Relaxed structures: HfTiO4

In HfTiO4, every Ti atom was replaced by V, Ge, Nb or Sn. Each began in the structure of HfTiO4, and the atoms and the lattice relaxed within its symmetry.

HfGeO4 (I41md), held on the lattice of HfTiO4, relaxed in PBE (Quantum ESPRESSO):
{"group": "I4_1md", "cell": {"a": 6.738, "c": 6.199}, "sites": [["Ge", "4a", 0, 0, 0.4946], ["Hf", "4a", 0, 0, 0.0016], ["O", "8b", 0, 0.191, 0.2694], ["O", "8b", 0, 0.1912, 0.7325]]}
